Relaxed structures: NbSe2

A uniaxial stress strained a sheet of NbSe2 in its plane, at right angles to a shortest lattice vector. Positive strain is tensile. The atoms and the rest of the lattice relaxed, so that the only stress is the imposed one.

A sheet of NbSe2, relaxed in revPBE (Quantum ESPRESSO):
3
Lattice="0 3.4961 0 -3.0277 -1.748 0 0 0 16.3582" pbc="T T F"
Se -2.018 0 6.5
Nb -1.009 1.748 8.179
Se -2.018 0 9.858

A sheet of NbSe2, -2.4% uniaxial strain in its plane, at right angles to a shortest lattice vector, relaxed in PBEsol (GPAW):
3
Lattice="0 3.4513 0 -2.889 -1.7257 0 0 0 16.3582" pbc="T T F"
Se -1.92 0 6.5
Nb -0.974 1.726 8.179
Se -1.92 0 9.858

A sheet of NbSe2, -2.4% uniaxial strain in its plane, at right angles to a shortest lattice vector, relaxed in revPBE (Quantum ESPRESSO):
3
Lattice="0 3.5291 0 -2.955 -1.7646 0 0 0 16.3582" pbc="T T F"
Se -1.965 0 6.492
Nb -0.996 1.765 8.179
Se -1.965 0 9.867

A sheet of NbSe2, -1.2% uniaxial strain in its plane, at right angles to a shortest lattice vector, relaxed in PBEsol (GPAW):
3
Lattice="0 3.4339 0 -2.9245 -1.717 0 0 0 16.3582" pbc="T T F"
Se -1.947 0 6.504
Nb -0.98 1.717 8.179
Se -1.947 0 9.854

A sheet of NbSe2, -1.2% uniaxial strain in its plane, at right angles to a shortest lattice vector, relaxed in revPBE (Quantum ESPRESSO):
3
Lattice="0 3.5119 0 -2.9913 -1.7559 0 0 0 16.3582" pbc="T T F"
Se -1.992 0 6.496
Nb -1.002 1.756 8.179
Se -1.992 0 9.863

A sheet of NbSe2, +1.2% uniaxial strain in its plane, at right angles to a shortest lattice vector, relaxed in PBEsol (GPAW):
3
Lattice="0 3.4034 0 -2.9956 -1.7017 0 0 0 16.3582" pbc="T T F"
Se -2 0 6.513
Nb -0.993 1.702 8.179
Se -2 0 9.845

A sheet of NbSe2, +1.2% uniaxial strain in its plane, at right angles to a shortest lattice vector, relaxed in revPBE (Quantum ESPRESSO):
3
Lattice="0 3.4821 0 -3.064 -1.741 0 0 0 16.3582" pbc="T T F"
Se -2.045 0 6.504
Nb -1.017 1.741 8.179
Se -2.045 0 9.854

A sheet of NbSe2, +2.4% uniaxial strain in its plane, at right angles to a shortest lattice vector, relaxed in PBEsol (GPAW):
3
Lattice="0 3.3906 0 -3.0311 -1.6953 0 0 0 16.3582" pbc="T T F"
Se -2.026 0 6.518
Nb -1 1.695 8.179
Se -2.026 0 9.84

A sheet of NbSe2, +2.4% uniaxial strain in its plane, at right angles to a shortest lattice vector, relaxed in revPBE (Quantum ESPRESSO):
3
Lattice="0 3.4693 0 -3.1003 -1.7346 0 0 0 16.3582" pbc="T T F"
Se -2.071 0 6.509
Nb -1.024 1.735 8.179
Se -2.071 0 9.849

A sheet of NbSe2, +2.4% uniaxial strain in its plane, at right angles to a shortest lattice vector, other dimensions held, relaxed in PBEsol (GPAW):
3
Lattice="0 3.418 0 -3.0311 -1.709 0 0 0 16.3582" pbc="T T F"
Se -2.024 0 6.522
Nb -1.003 1.709 8.179
Se -2.024 0 9.836

A sheet of NbSe2, +2.4% uniaxial strain in its plane, at right angles to a shortest lattice vector, other dimensions held, relaxed in revPBE (Quantum ESPRESSO):
3
Lattice="0 3.496 0 -3.1003 -1.748 0 0 0 16.3582" pbc="T T F"
Se -2.07 0 6.513
Nb -1.027 1.748 8.179
Se -2.07 0 9.845
